Relaxed structures: InAlN2

In InAlN2, every In atom was replaced by Sc, Ti or Ga. Each began in the structure of InAlN2, and the atoms and the lattice relaxed within its symmetry.

ScAlN2 (I-42d), relaxed in PBEsol (VASP):
{"group": "I-42d", "cell": {"a": 4.66, "c": 9.037}, "sites": [["Al", "4a", 0, 0, 0], ["N", "8d", 0.2181, 0.25, 0.125], ["Sc", "4b", 0, 0, 0.5]]}

TiAlN2 (I-42d), held on the lattice of InAlN2, relaxed in PBEsol (VASP):
{"group": "I-42d", "cell": {"a": 4.7, "c": 9.206}, "sites": [["Al", "4a", 0, 0, 0], ["N", "8d", 0.2385, 0.25, 0.125], ["Ti", "4b", 0, 0, 0.5]]}
